Relaxed structures: BaTiO3

The crystal structure of BaTiO3 was changed from Amm2 to P4mm, R3m or Pm-3m. The composition was held, and the atoms and the lattice relaxed within each structure's symmetry.

BaTiO3 (P4mm), relaxed in WC (GPAW):
{"group": "P4mm", "cell": {"a": 3.969, "c": 4.049}, "sites": [["Ba", "1b", 0.5, 0.5, 0.5814], ["O", "1a", 0, 0, 0.5539], ["O", "2c", 0, 0.5, 0.0642], ["Ti", "1a", 0, 0, 0.0964]]}

BaTiO3 (R3m), relaxed in WC (GPAW):
{"group": "R3m", "cell": {"a": 5.65, "c": 6.941}, "sites": [["Ba", "3a", 0, 0, 0.9999], ["O", "9b", 0.1687, 0.3374, 0.3202], ["Ti", "3a", 0, 0, 0.5107]]}
